Relaxed structures: Hf2PtNiGe2

Biaxial strain was applied to Hf2PtNiGe2 in the (001) plane. Positive strain is tensile. The atoms and the rest of the lattice relaxed, so that the only stress is the imposed one.

Hf2PtNiGe2 (P-4m2), -1% biaxial strain in the (001) plane, relaxed in PBE (VASP):
{"group": "P-4m2", "cell": {"a": 4.197, "c": 6.141}, "sites": [["Ge", "2g", 0, 0.5, 0.7613], ["Hf", "2g", 0, 0.5, 0.2348], ["Ni", "1a", 0, 0, 0], ["Pt", "1c", 0.5, 0.5, 0.5]]}

Hf2PtNiGe2 (P-4m2), -1% biaxial strain in the (001) plane, relaxed in PBEsol (SIESTA):
{"group": "P-4m2", "cell": {"a": 4.154, "c": 6.084}, "sites": [["Ge", "2g", 0, 0.5, 0.7618], ["Hf", "2g", 0, 0.5, 0.2343], ["Ni", "1a", 0, 0, 0], ["Pt", "1c", 0.5, 0.5, 0.5]]}

Hf2PtNiGe2 (P-4m2), +1% biaxial strain in the (001) plane, relaxed in PBE (VASP):
{"group": "P-4m2", "cell": {"a": 4.281, "c": 6.02}, "sites": [["Ge", "2g", 0, 0.5, 0.7593], ["Hf", "2g", 0, 0.5, 0.2357], ["Ni", "1a", 0, 0, 0], ["Pt", "1c", 0.5, 0.5, 0.5]]}

Hf2PtNiGe2 (P-4m2), +1% biaxial strain in the (001) plane, relaxed in PBEsol (SIESTA):
{"group": "P-4m2", "cell": {"a": 4.238, "c": 5.962}, "sites": [["Ge", "2g", 0, 0.5, 0.7601], ["Hf", "2g", 0, 0.5, 0.2352], ["Ni", "1a", 0, 0, 0], ["Pt", "1c", 0.5, 0.5, 0.5]]}

Hf2PtNiGe2 (P-4m2), +2% biaxial strain in the (001) plane, relaxed in PBE (VASP):
{"group": "P-4m2", "cell": {"a": 4.324, "c": 5.964}, "sites": [["Ge", "2g", 0, 0.5, 0.7584], ["Hf", "2g", 0, 0.5, 0.2362], ["Ni", "1a", 0, 0, 0], ["Pt", "1c", 0.5, 0.5, 0.5]]}

Hf2PtNiGe2 (P-4m2), +2% biaxial strain in the (001) plane, relaxed in r2SCAN (VASP):
{"group": "P-4m2", "cell": {"a": 4.29, "c": 5.921}, "sites": [["Ge", "2g", 0, 0.5, 0.758], ["Hf", "2g", 0, 0.5, 0.2354], ["Ni", "1a", 0, 0, 0], ["Pt", "1c", 0.5, 0.5, 0.5]]}

Hf2PtNiGe2 (P-4m2), +2% biaxial strain in the (001) plane, relaxed in PBEsol (SIESTA):
{"group": "P-4m2", "cell": {"a": 4.28, "c": 5.905}, "sites": [["Ge", "2g", 0, 0.5, 0.759], ["Hf", "2g", 0, 0.5, 0.2357], ["Ni", "1a", 0, 0, 0], ["Pt", "1c", 0.5, 0.5, 0.5]]}

Hf2PtNiGe2 (P-4m2), +2% biaxial strain in the (001) plane, other dimensions held, relaxed in PBE (VASP):
{"group": "P-4m2", "cell": {"a": 4.324, "c": 6.079}, "sites": [["Ge", "2g", 0, 0.5, 0.7598], ["Hf", "2g", 0, 0.5, 0.2368], ["Ni", "1a", 0, 0, 0], ["Pt", "1c", 0.5, 0.5, 0.5]]}

Hf2PtNiGe2 (P-4m2), +2% biaxial strain in the (001) plane, other dimensions held, relaxed in PBEsol (SIESTA):
{"group": "P-4m2", "cell": {"a": 4.28, "c": 6.022}, "sites": [["Ge", "2g", 0, 0.5, 0.7603], ["Hf", "2g", 0, 0.5, 0.2361], ["Ni", "1a", 0, 0, 0], ["Pt", "1c", 0.5, 0.5, 0.5]]}
